Relaxed structures from a DFT study of interstitial O in BAs (F-43m)

They can include metastable forms and reference structures, such as a clean host or a free molecule. Learned potentials proposed many of the starting structures, and made any amorphous part.

A periodic cell (As27B27O, charge -1, net moment 1 μB), relaxed in DD-RSH-CAM:
55
Lattice="-7.1767 0 7.1767 0 7.1767 7.1767 -7.1767 7.1767 0" pbc="T T T"
B -2.394 2.392 0.014
B -4.783 4.78 0.014
B -2.384 0.009 2.387
B -0.006 2.387 2.387
B -7.17 4.788 2.387
B -4.794 7.164 2.386
As -3.589 3.587 3.576
As -5.993 5.988 3.59
As -8.362 8.363 3.59
B -2.389 2.389 4.773
B -4.789 4.785 4.773
B -7.178 7.176 4.82
B -2.39 7.165 4.774
B -9.509 4.843 4.876
B -4.845 9.506 4.876
As -6.006 3.598 5.957
As -3.598 6.002 5.957
As -10.757 8.349 5.955
As -8.348 10.754 5.955
As -8.348 6.006 6.051
As -6.009 8.345 6.053
B -4.807 2.373 7.07
B -2.372 4.802 7.07
B -7.146 4.806 7.212
B -4.806 7.141 7.213
B -9.551 7.21 7.213
B -7.212 9.548 7.214
As -10.766 10.764 8.09
As -8.364 3.594 8.368
As -10.759 5.986 8.369
As -13.149 8.381 8.355
As -3.596 8.363 8.369
As -5.99 10.756 8.37
As -8.381 13.147 8.355
As -5.926 5.924 8.453
As -8.432 8.426 8.454
B -7.178 7.175 9.507
B -9.565 4.786 9.57
B -4.788 9.564 9.571
B -9.871 9.86 9.737
B -11.639 11.654 9.75
O -10.751 10.758 10.478
As -8.359 5.993 10.738
As -5.995 8.357 10.738
As -10.825 8.314 10.825
As -13.203 10.707 10.825
As -8.32 10.818 10.827
As -10.707 13.21 10.824
B -7.183 4.786 11.948
B -4.788 7.185 11.949
B -7.166 9.563 11.951
As -8.378 8.376 13.145
As -13.152 13.15 13.146
As -10.765 10.763 13.174
B -7.177 7.175 14.348
